Relaxed structures: SrPdSb

One point defect at a time was put into SrPdSb: Sr-on-Sb antisite; Sb interstitial; B interstitial. The perfect cell has 24 atoms. Its lattice was held, and the atoms relaxed.

A neutral Sr-on-Sb antisite in SrPdSb (P63/mmc), 24-atom cell, relaxed in r2SCAN:
{"group": "P-6m2", "cell": {"a": 9.052, "c": 9.29}, "sites": [["Pd", "1a", 0, 0, 0], ["Pd", "1f", "2/3", "1/3", 0.5], ["Pd", "3j", 0.0021, 0.501, 0], ["Pd", "3k", 0.1771, 0.3541, 0.5], ["Sb", "1e", "2/3", "1/3", 0], ["Sb", "3j", 0.1658, 0.3316, 0], ["Sb", "3k", 0.5043, 0.0085, 0.5], ["Sr", "1b", 0, 0, 0.5], ["Sr", "2h", "1/3", "2/3", 0.2449], ["Sr", "6n", 0.3557, 0.1778, 0.2382]]}

A neutral Sr-on-Sb antisite in SrPdSb (P63/mmc), 24-atom cell, relaxed in PBEsol:
{"group": "P-6m2", "cell": {"a": 8.989, "c": 9.105}, "sites": [["Pd", "1a", 0, 0, 0], ["Pd", "1f", "2/3", "1/3", 0.5], ["Pd", "3j", 0.0019, 0.5009, 0], ["Pd", "3k", 0.1761, 0.3522, 0.5], ["Sb", "1e", "2/3", "1/3", 0], ["Sb", "3j", 0.1657, 0.3315, 0], ["Sb", "3k", 0.5037, 0.0074, 0.5], ["Sr", "1b", 0, 0, 0.5], ["Sr", "2h", "1/3", "2/3", 0.2456], ["Sr", "6n", 0.3548, 0.1774, 0.2396]]}

A neutral Sb interstitial in SrPdSb (P63/mmc), 24-atom cell, relaxed in r2SCAN:
{"group": "P3m1", "cell": {"a": 9.052, "c": 9.29}, "sites": [["Pd", "1a", 0, 0, 0.9127], ["Pd", "1b", "1/3", "2/3", 0.2376], ["Pd", "3d", 0.3299, 0.165, 0.2406], ["Pd", "3d", 0.5013, 0.0025, 0.7287], ["Sb", "1a", 0, 0, 0.2052], ["Sb", "1a", 0, 0, 0.6383], ["Sb", "1b", "1/3", "2/3", 0.7255], ["Sb", "3d", 0.3388, 0.1694, 0.7609], ["Sb", "3d", 0.5022, 0.0044, 0.2378], ["Sr", "1c", "2/3", "1/3", 0.0025], ["Sr", "1c", "2/3", "1/3", 0.4913], ["Sr", "3d", 0.1777, 0.3554, 0.4697], ["Sr", "3d", 0.1834, 0.3668, 0.9913]]}

A neutral Sb interstitial in SrPdSb (P63/mmc), 24-atom cell, relaxed in PBEsol:
{"group": "P3m1", "cell": {"a": 8.989, "c": 9.105}, "sites": [["Pd", "1a", 0, 0, 0.9068], ["Pd", "1b", "1/3", "2/3", 0.238], ["Pd", "3d", 0.3297, 0.1649, 0.2402], ["Pd", "3d", 0.5017, 0.0034, 0.7302], ["Sb", "1a", 0, 0, 0.2039], ["Sb", "1a", 0, 0, 0.6261], ["Sb", "1b", "1/3", "2/3", 0.7272], ["Sb", "3d", 0.3351, 0.1675, 0.7627], ["Sb", "3d", 0.5027, 0.0054, 0.2383], ["Sr", "1c", "2/3", "1/3", 0.0008], ["Sr", "1c", "2/3", "1/3", 0.4945], ["Sr", "3d", 0.1797, 0.3593, 0.4708], ["Sr", "3d", 0.1837, 0.3674, 0.992]]}

A neutral B interstitial in SrPdSb (P63/mmc), 24-atom cell, relaxed in r2SCAN:
{"group": "P3m1", "cell": {"a": 9.052, "c": 9.29}, "sites": [["B", "1a", 0, 0, 0.8013], ["Pd", "1a", 0, 0, 0.581], ["Pd", "1b", "1/3", "2/3", 0.2444], ["Pd", "3d", 0.3321, 0.166, 0.2537], ["Pd", "3d", 0.5041, 0.0082, 0.7601], ["Sb", "1a", 0, 0, 0.2832], ["Sb", "1b", "1/3", "2/3", 0.7628], ["Sb", "3d", 0.3053, 0.1526, 0.7536], ["Sb", "3d", 0.5017, 0.0034, 0.2482], ["Sr", "1c", "2/3", "1/3", 0.5032], ["Sr", "1c", "2/3", "1/3", 0.9995], ["Sr", "3d", 0.1644, 0.3288, 0.0145], ["Sr", "3d", 0.1837, 0.3674, 0.4947]]}

A neutral B interstitial in SrPdSb (P63/mmc), 24-atom cell, relaxed in PBEsol:
{"group": "P3m1", "cell": {"a": 8.989, "c": 9.105}, "sites": [["B", "1a", 0, 0, 0.8077], ["Pd", "1a", 0, 0, 0.5823], ["Pd", "1b", "1/3", "2/3", 0.2425], ["Pd", "3d", 0.3326, 0.1663, 0.2563], ["Pd", "3d", 0.5041, 0.0082, 0.7611], ["Sb", "1a", 0, 0, 0.2832], ["Sb", "1b", "1/3", "2/3", 0.7648], ["Sb", "3d", 0.305, 0.1525, 0.7517], ["Sb", "3d", 0.5017, 0.0034, 0.2455], ["Sr", "1c", "2/3", "1/3", 0.5037], ["Sr", "1c", "2/3", "1/3", 0.9974], ["Sr", "3d", 0.1634, 0.3267, 0.0138], ["Sr", "3d", 0.1844, 0.3688, 0.4945]]}
